Relaxed structures: Nb2MnCoSb2

In Nb2MnCoSb2, one Co atom in 4 was replaced by Ni or Pt. All runs used one cell of 24 atoms, in which the atoms and the lattice relaxed.

Ni substituting for Co in Nb2MnCoSb2 (R3m), 1 in 4, relaxed in PBE (VASP):
{"group": "R3m", "cell": {"a": 8.505, "c": 20.55}, "sites": [["Co", "9b", 0.1667, 0.3334, 0.4595], ["Mn", "3a", 0, 0, 0.6229], ["Mn", "9b", 0.001, 0.5005, 0.6223], ["Nb", "3a", 0, 0, 0.5018], ["Nb", "3a", 0, 0, 0.9971], ["Nb", "9b", 0.0035, 0.5017, 0.5025], ["Nb", "9b", 0.1669, 0.3339, 0.3317], ["Ni", "3a", 0, 0, 0.1256], ["Sb", "3a", 0, 0, 0.2522], ["Sb", "3a", 0, 0, 0.7492], ["Sb", "9b", 0.0016, 0.5008, 0.2519], ["Sb", "9b", 0.1674, 0.3347, 0.0824]]}

Pt substituting for Co in Nb2MnCoSb2 (R3m), 1 in 4, relaxed in PBE (VASP):
{"group": "R3m", "cell": {"a": 8.552, "c": 20.694}, "sites": [["Co", "9b", 0.1672, 0.3344, 0.4598], ["Mn", "3a", 0, 0, 0.6231], ["Mn", "9b", 0.0021, 0.5011, 0.622], ["Nb", "3a", 0, 0, 0.5027], ["Nb", "3a", 0, 0, 0.9947], ["Nb", "9b", 0.0107, 0.5053, 0.5034], ["Nb", "9b", 0.1689, 0.3378, 0.3313], ["Pt", "3a", 0, 0, 0.1258], ["Sb", "3a", 0, 0, 0.2567], ["Sb", "3a", 0, 0, 0.7491], ["Sb", "9b", 0.0022, 0.5011, 0.2519], ["Sb", "9b", 0.173, 0.3461, 0.0809]]}
